Computed properties of BaMn2Al2 (I4/mmm)

This crystal was built from BaMn2Sn2 (I4/mmm) by replacing Sn by Al.

How was it computed?
PBEsol: plane-wave DFT (our DFT code), gave the structure
HSE06: hybrid DFT (our DFT code), relaxed for itself
MACE-MPA-0: machine-learned potential, relaxed for itself
r2SCAN: meta-GGA DFT (our DFT code), relaxed for itself

Computing times, on virtual CPUs of a shared AMD EPYC server
Method | k-points | One run
PBEsol (our DFT code) | 8×8×8 | 44 s on 1 CPU
r2SCAN (our DFT code) | 8×8×8 | 47 s on 1 CPU
HSE12 (our DFT code) | 7×7×7 | 1.9 min on 6 CPUs
HSE06 (our DFT code) | 7×7×7 | 89 s on 6 CPUs
MACE-MPA-0 | n/a | under 1 s on 1 CPU
PBEsol+DMFT (w2dynamics) | 8×8×8 | not given
One run is the wall time to compute the 5-atom cell from scratch, at fixed geometry with those k-points, plus any analysis of its bands, orbitals and charges, which differs between methods. DMFT's k-points and times are for primitive cells, which can have fewer atoms, and one run covers its bands and all the iterations of its loop.

The formation energy's elemental references include antiferromagnetic fcc Mn. HSE06 tends to make a metal's bands too wide and its moments too large, so a GGA is often nearer to measurement. The density of states is a broadened average over interpolated bands, and can be 20% or more from the value at the Fermi level itself. Bulk BaMn2Al2 was computed with one antiparallel order, which can lower its symmetry. At its relaxed geometry under PBEsol, the parallel order ends within 15 meV per magnetic atom, so the true order is left open.

Where are the atoms?
Tetragonal, I4/mmm (No. 139), with a = 4.301 Å, c = 11.618 Å
Mn 4d (0, 1/2, 1/4)
Al 4e (0, 0, 0.3729)
Ba 2a (0, 0, 0)

What does the calculation predict?
Property | PBEsol | HSE06 | MACE-MPA-0 | r2SCAN
Formation energy (eV/atom) | 0.262 | −0.041 | 0.077 | −0.022
Volume per atom (Å³) | 21.49 | 25.27 | 22.43 | 24.16
Bulk modulus (GPa) | n/a | n/a | 58 | 44
Density of states at E_F (states/eV per atom) | 1.32 | 0.60 | n/a | 0.95
Shear modulus (GPa) | n/a | n/a | 31 | 27
Debye temperature from elasticity (K) | n/a | n/a | 312 | 291
Highest phonon at Γ (cm⁻¹) | 275 | 260 | 268 | 235

It has no band gap in PBEsol. It has none in HSE12 or HSE06 either. r2SCAN-L in the program VASP has no result, as it failed a test of convergence. Dynamical mean-field theory (PBEsol+DMFT in w2dynamics; U = 6 eV and J = 0.76 eV on Mn d) describes the paramagnet at 600 K. Such results depend on U and J. The paramagnet is a metal whose carriers scatter strongly off the large moments of Mn, so no mass enhancement is given. It has unscreened d moments of up to 3.4 μB.

What is known of its stability?
At 0 K, PBEsol finds a vibration that is very soft or unstable, though r2SCAN finds no imaginary vibration at the zone centre. In PBEsol it is unstable against its elements.